Relaxed structures: Co

In pure Co, one Co atom in 27 was replaced by Mn or Ir. All runs used one cell of 27 atoms, in which the atoms and the lattice relaxed.

Mn substituting for Co in Co (Fm-3m), 1 in 27, spin-polarized, relaxed in PBEsol (VASP):
{"group": "Fm-3m", "cell": {"a": 10.416}, "sites": [["Co", "24e", 0, 0, 0.3326], ["Co", "32f", 0.1669, 0.1669, 0.3331], ["Co", "48h", 0, 0.1686, 0.1686], ["Mn", "4a", 0, 0, 0]]}

Ir substituting for Co in Co (Fm-3m), 1 in 27, spin-polarized, relaxed in PBEsol (VASP):
{"group": "Fm-3m", "cell": {"a": 10.452}, "sites": [["Co", "24e", 0, 0, 0.3338], ["Co", "32f", 0.1667, 0.1667, 0.3333], ["Co", "48h", 0, 0.1691, 0.1691], ["Ir", "4a", 0, 0, 0]]}
